ZrVCu2Pb4 (P4mm)

ZrVCu2Pb4 was modelled from ZrVCu2Ge4 (P4mm) by replacing Ge by Pb.

How was it computed?
We optimised the atoms and lattice with plane-wave PBEsol in our DFT code, keeping the symmetry. For comparison we relaxed it with the hybrid HSE06 (our DFT code) and the machine-learned potential PET-OMat-S.

Computing times, on virtual CPUs of a shared AMD EPYC server
Method | k-points | One run
PBEsol (our DFT code) | 10×10×4 | 3.1 min on 1 CPU
r2SCAN (our DFT code) | 10×10×4 | 1.9 min on 2 CPUs
HSE06 (our DFT code) | 8×8×3 | 2.5 min on 8 CPUs
HSE12s (our DFT code) | 8×8×3 | 2.6 min on 8 CPUs
PET-OMat-S | n/a | under 1 s on 1 CPU
PBEsol+DMFT (w2dynamics) | 8×8×4 | not given
One run is the wall time to compute the 8-atom cell from scratch, at fixed geometry with those k-points, plus any analysis of its bands, orbitals and charges, which differs between methods. DMFT's k-points and times are for primitive cells, which can have fewer atoms, and one run covers its bands and all the iterations of its loop.

HSE06 tends to make a metal's bands too wide and its moments too large, so a GGA is often nearer to measurement. The density of states is a broadened average over interpolated bands, and can be 20% or more from the value at the Fermi level itself. Bulk ZrVCu2Pb4 was computed with parallel spins. At its relaxed geometry under PBEsol, the lower of two antiparallel starts ends within 15 meV per magnetic atom, so the true order is left open.

Where are the atoms?
data_ZrVCu2Pb4
_symmetry_space_group_name_H-M 'P4mm'
_symmetry_Int_Tables_number 99
_cell_length_a 4.328
_cell_length_b 4.328
_cell_length_c 8.787
_cell_angle_alpha 90
_cell_angle_beta 90
_cell_angle_gamma 90
loop_
_atom_site_label
_atom_site_fract_x
_atom_site_fract_y
_atom_site_fract_z
V1 0.5 0.5 0.4976
Cu1 0 0.5 0.7267
Pb1 0 0 0.5482
Pb2 0.5 0.5 0.9125
Pb3 0 0.5 0.2389
Zr1 0 0 0.9565

What does the calculation predict?
Property | PBEsol | HSE06 | PET-OMat-S
Formation energy (eV/atom) | 0.192 | 0.040 | 0.213
Spin moment per atom (μB) | 0.30 | 0.36 | n/a
Volume per atom (Å³) | 20.58 | 21.51 | 21.70
Density of states at E_F (states/eV per atom) | 0.66 | 0.41 | n/a
Highest phonon at Γ (cm⁻¹) | 166 | n/a | 155

It has no band gap in PBEsol. It has none in HSE06 or HSE12s either. Local-orbital BLYP in the program SIESTA disagrees on the volume per atom, giving 23.74 Å³. Dynamical mean-field theory (PBEsol+DMFT in w2dynamics; U = 4.9 eV and J = 0.64 eV on V d) describes the paramagnet at 600 K. Such results depend on U and J. The paramagnet is a bad metal, in which d electrons of V scatter too strongly to form quasiparticles, so it has no mass enhancement. It has unscreened d moments of up to 3.1 μB.

What is known of its stability?
At 0 K, PBEsol finds almost no stiffness against one strain. In PBEsol it is unstable against its elements.